Crystal record: GdC2 (P6/mmm)

GdC2 was modelled from GdB2 (P6/mmm) by replacing B by C.

The geometry is from PBEsol (VASP, 520 eV cutoff) under symmetry constraints. Single-point runs followed with TASK (VASP). Values from the machine-learned potential MACE-MPA-0 follow a separate relaxation.

Computing times, on virtual CPUs of a shared Intel Xeon server
Method | k-points | One run
PBEsol (VASP) | 13×13×10 | 1.7 min on 1 CPU
TASK (VASP) | 13×13×10 | 22 min on 1 CPU
r2SCAN (VASP) | 13×13×10 | 2.6 min on 2 CPUs
MACE-MPA-0 | n/a | under 1 s on 1 CPU
One run is the wall time to compute the 3-atom cell from scratch, at fixed geometry with those k-points, plus any analysis of its bands, orbitals and charges, which differs between methods.

A machine-learned potential finds that this structure, once disturbed, distorts and gains at least 658 meV per atom. The formation energy's elemental references include diamond-cubic C. PBEsol: Without U the 4f levels lie too near the Fermi level. TASK: Without U the 4f levels lie too near the Fermi level. TASK is a meta-GGA for band gaps, whose exchange depends strongly on the kinetic energy density, with LDA correlation. Bulk GdC2 was computed with parallel spins. At its relaxed geometry under PBEsol, the lower of two antiparallel starts ends within 15 meV per magnetic atom, so the true order is left open.

The crystal is hexagonal (P6/mmm). Its primitive cell in fractional coordinates:
a, b, c = 2.9, 2.9, 4.012 Å; α, β, γ = 90°, 90°, 120°
C 0.3333 0.6667 0.5
C 0.6667 0.3333 0.5
Gd 0 0 0

Formation energy (eV/atom): PBEsol gives 0.513, MACE-MPA-0 gives 0.610
Spin moment per atom (μB): PBEsol gives 2.16, TASK gives 2.30
Volume per atom (Å³): PBEsol gives 9.74, MACE-MPA-0 gives 10.33
Bulk modulus (GPa): PBEsol gives 219, MACE-MPA-0 gives 221

It has no band gap in PBEsol, and the states at the Fermi level are mainly Gd f, Gd d and C p.

A sample of this composition has been made, with a cell that fits I4/mmm (quoted by Gebelt, 1964).

At 0 K, r2SCAN in the program VASP finds no imaginary vibration at the zone centre, though MACE-MPA-0 finds it unstable, with imaginary vibration at the zone centre (down to 272i cm⁻¹). In PBEsol it is unstable against its elements.